Relaxed structures: VAlF5

In VAlF5, every V atom was replaced by Nb or Ta. Each began in the structure of VAlF5, and the atoms and the lattice relaxed within its symmetry.

VAlF5 (Immm), spin-polarized, relaxed in r2SCAN (VASP):
{"group": "Immm", "cell": {"a": 3.537, "b": 6.187, "c": 7.595}, "sites": [["Al", "2a", 0, 0, 0], ["F", "2b", 0, 0.5, 0.5], ["F", "4g", 0, 0.2969, 0], ["F", "4i", 0, 0, 0.2332], ["V", "2c", 0, 0, 0.5]]}

VAlF5 (Immm), spin-polarized, relaxed in PBEsol (GPAW):
{"group": "Immm", "cell": {"a": 3.556, "b": 6.19, "c": 7.602}, "sites": [["Al", "2a", 0, 0, 0], ["F", "2b", 0, 0.5, 0.5], ["F", "4g", 0, 0.3003, 0], ["F", "4i", 0, 0, 0.2348], ["V", "2c", 0, 0, 0.5]]}

NbAlF5 (Immm), relaxed in PBEsol (GPAW) (doubtful: a missing or small moment may come from starting with too little spin, or none):
{"group": "Immm", "cell": {"a": 3.414, "b": 6.791, "c": 7.831}, "sites": [["Al", "2a", 0, 0, 0], ["F", "2b", 0, 0.5, 0.5], ["F", "4g", 0, 0.2734, 0], ["F", "4i", 0, 0, 0.2304], ["Nb", "2c", 0, 0, 0.5]]}

TaAlF5 (Immm), unstable to distortion according to a learned potential, relaxed in r2SCAN (VASP) (doubtful):
{"group": "Immm", "cell": {"a": 3.646, "b": 6.318, "c": 7.707}, "sites": [["Al", "2a", 0, 0, 0], ["F", "2b", 0, 0.5, 0.5], ["F", "4g", 0, 0.2955, 0], ["F", "4i", 0, 0, 0.2307], ["Ta", "2c", 0, 0, 0.5]]}

TaAlF5 (Immm), unstable to distortion according to a learned potential, relaxed in PBEsol (GPAW) (doubtful: a missing or small moment may come from starting with too little spin, or none):
{"group": "Immm", "cell": {"a": 3.694, "b": 6.21, "c": 7.733}, "sites": [["Al", "2a", 0, 0, 0], ["F", "2b", 0, 0.5, 0.5], ["F", "4g", 0, 0.312, 0], ["F", "4i", 0, 0, 0.2308], ["Ta", "2c", 0, 0, 0.5]]}

NbAlF5 (Immm), held on the lattice of VAlF5, relaxed in r2SCAN (VASP) (doubtful: a missing or small moment may come from starting with too little spin, or none):
{"group": "Immm", "cell": {"a": 3.537, "b": 6.187, "c": 7.595}, "sites": [["Al", "2a", 0, 0, 0], ["F", "2b", 0, 0.5, 0.5], ["F", "4g", 0, 0.288, 0], ["F", "4i", 0, 0, 0.2301], ["Nb", "2c", 0, 0, 0.5]]}

NbAlF5 (Immm), held on the lattice of VAlF5, relaxed in PBEsol (GPAW) (doubtful: a missing or small moment may come from starting with too little spin, or none):
{"group": "Immm", "cell": {"a": 3.556, "b": 6.19, "c": 7.602}, "sites": [["Al", "2a", 0, 0, 0], ["F", "2b", 0, 0.5, 0.5], ["F", "4g", 0, 0.2932, 0], ["F", "4i", 0, 0, 0.2313], ["Nb", "2c", 0, 0, 0.5]]}
